Crystal record: Nb2WB6 (R-3m)

This crystal was derived from NbB2 (P6/mmm) by replacing 33.3% of the Nb by W in an ordered pattern.

How was it computed?
We optimised the atoms and lattice with plane-wave r2SCAN in VASP, keeping the symmetry. We then ran RPA@r2SCAN (VASP) on the result. For comparison we relaxed it with PBEsol (VASP) and the machine-learned potential PET-OMAD-S.

Computing times, on virtual CPUs of a shared Intel Xeon server
Method | k-points | One run
r2SCAN (VASP) | 7×7×7 | not given
r2SCAN (GPAW) | 7×7×7 | 3.3 min on 4 CPUs
PBEsol (VASP) | 7×7×7 | not given
r2SCAN-L (VASP) | 7×7×7 | not given
TPSS (VASP) | 7×7×7 | not given
RPA@r2SCAN (VASP) | n/a | not given
PET-OMAD-S | n/a | under 1 s on 1 CPU
PBEsol+DMFT (w2dynamics) | 12×12×12 | not given
One run is the wall time to compute the 9-atom cell from scratch, at fixed geometry with those k-points, plus any analysis of its bands, orbitals and charges, which differs between methods. The RPA's time for a cell covers about twenty starts of its program, on the primitive cell and several k-meshes, which count as one run. DMFT's k-points and times are for primitive cells, which can have fewer atoms, and one run covers its bands and all the iterations of its loop.

The RPA's numerical error is about 5 meV per atom in a crystal with a clear gap and 15 in one without, or at times three times that, so it doesn't resolve smaller differences. The density of states is a broadened average over interpolated bands, and can be 20% or more from the value at the Fermi level itself.

Where are the atoms?
data_Nb2WB6
_symmetry_space_group_name_H-M 'R-3m'
_symmetry_Int_Tables_number 166
_cell_length_a 5.319
_cell_length_b 5.319
_cell_length_c 10.003
_cell_angle_alpha 90
_cell_angle_beta 90
_cell_angle_gamma 120
loop_
_atom_site_label
_atom_site_fract_x
_atom_site_fract_y
_atom_site_fract_z
B1 0 0.3362 0.5
W1 0 0 0
Nb1 0 0 0.3415

What does the calculation predict?
Formation energy (eV/atom): r2SCAN gives −0.522, PBEsol gives −0.577, RPA@r2SCAN gives −0.510, PET-OMAD-S gives −0.570
Volume per atom (Å³): r2SCAN gives 9.08, PBEsol gives 8.95, PET-OMAD-S gives 8.94
Bulk modulus (GPa): PET-OMAD-S gives 264
Density of states within 0.4 eV of E_F (states/eV per atom): r2SCAN gives 0.36, PBEsol gives 0.38

It has no band gap in r2SCAN, and the states at the Fermi level are mainly Nb d and W d. Dynamical mean-field theory (PBEsol+DMFT in w2dynamics; U = 3 eV and J = 0.48 eV on Nb d) describes the paramagnet at 600 K. Such results depend on U and J. The paramagnet is a Fermi liquid. It has a mass enhancement of 1.0 and no large unscreened d moment.

What is known of its stability?
At 0 K, PET-OMAD-S finds no imaginary vibration in a supercell of 72 atoms. Its r2SCAN energy of mixing from NbB2 and WB2 in the P6/mmm structure is −7 meV/atom. In RPA@r2SCAN (VASP), at the r2SCAN geometry, this crystal's energy of mixing from NbB2 and WB2 in the P6/mmm structure is −0.7 meV/atom. Between two structures, the frozen 4f shell of W can add up to 5 meV per atom for each 1% by which their volumes differ.